Relaxed structures: Na2AgSb

In Na2AgSb, a fraction x of the Sb atoms was replaced by As. Every composition used one cell of 8 atoms with 2 of these sites, and the atoms and the lattice relaxed.

Na2AgAs (Cmcm), relaxed in PBE (VASP):
{"group": "Cmcm", "cell": {"a": 8.89, "b": 7.39, "c": 5.708}, "sites": [["Ag", "4b", 0, 0.5, 0], ["As", "4c", 0, 0.2125, 0.25], ["Na", "8g", 0.1779, 0.1466, 0.75]]}
